Relaxed structures: Sn5Ge3Si2

Biaxial strain was applied to Sn5Ge3Si2 in the (001) plane. Positive strain is tensile. Indices refer to the conventional cell of the ordered crystal (Cm). The atoms and the rest of the lattice relaxed, so that the only stress is the imposed one.

Sn5Ge3Si2 (Cm), -0.5% biaxial strain in the (001) plane, relaxed in PBE (VASP):
{"group": "Cm", "cell": {"a": 14.32, "b": 4.336, "c": 10.64, "beta": 119.05}, "sites": [["Ge", "2a", 0.3086, 0.5, 0.97], ["Ge", "2a", 0.3974, 0, 0.5912], ["Ge", "2a", 0.4939, 0.5, 0.0039], ["Si", "2a", 0.0999, 0.5, 0.3945], ["Si", "2a", 0.3019, 0.5, 0.1942], ["Sn", "2a", 0.103, 0.5, 0.1492], ["Sn", "2a", 0.1962, 0, 0.54], ["Sn", "2a", 0.2084, 0, 0.8165], ["Sn", "2a", 0.4004, 0, 0.3407], ["Sn", "2a", 0.4904, 0.5, 0.7497]]}

Sn5Ge3Si2 (Cm), +0.5% biaxial strain in the (001) plane, relaxed in PBE (VASP):
{"group": "Cm", "cell": {"a": 14.464, "b": 4.38, "c": 10.629, "beta": 119.65}, "sites": [["Ge", "2a", 0.3087, 0.5, 0.9696], ["Ge", "2a", 0.3971, 0, 0.5914], ["Ge", "2a", 0.4938, 0.5, 0.0044], ["Si", "2a", 0.0997, 0.5, 0.3947], ["Si", "2a", 0.3019, 0.5, 0.1945], ["Sn", "2a", 0.1031, 0.5, 0.149], ["Sn", "2a", 0.1964, 0, 0.5396], ["Sn", "2a", 0.2081, 0, 0.8168], ["Sn", "2a", 0.4006, 0, 0.3404], ["Sn", "2a", 0.4905, 0.5, 0.7496]]}

Sn5Ge3Si2 (Cm), +1% biaxial strain in the (001) plane, relaxed in PBE (VASP):
{"group": "Cm", "cell": {"a": 14.536, "b": 4.402, "c": 10.627, "beta": 119.95}, "sites": [["Ge", "2a", 0.3087, 0.5, 0.9694], ["Ge", "2a", 0.397, 0, 0.5915], ["Ge", "2a", 0.4937, 0.5, 0.0047], ["Si", "2a", 0.0996, 0.5, 0.3948], ["Si", "2a", 0.3019, 0.5, 0.1946], ["Sn", "2a", 0.1032, 0.5, 0.1489], ["Sn", "2a", 0.1965, 0, 0.5394], ["Sn", "2a", 0.208, 0, 0.8168], ["Sn", "2a", 0.4006, 0, 0.3404], ["Sn", "2a", 0.4906, 0.5, 0.7495]]}

Sn5Ge3Si2 (Cm), +1% biaxial strain in the (001) plane, other dimensions held, relaxed in PBE (VASP):
{"group": "Cm", "cell": {"a": 14.536, "b": 4.402, "c": 10.661, "beta": 119.6}, "sites": [["Ge", "2a", 0.0062, 0, 0.9955], ["Ge", "2a", 0.1029, 0.5, 0.4084], ["Ge", "2a", 0.1913, 0, 0.0305], ["Si", "2a", 0.1981, 0, 0.8055], ["Si", "2a", 0.4003, 0, 0.6052], ["Sn", "2a", 0.0094, 0, 0.2506], ["Sn", "2a", 0.0994, 0.5, 0.6596], ["Sn", "2a", 0.2919, 0.5, 0.1831], ["Sn", "2a", 0.3036, 0.5, 0.4606], ["Sn", "2a", 0.3969, 0, 0.8511]]}
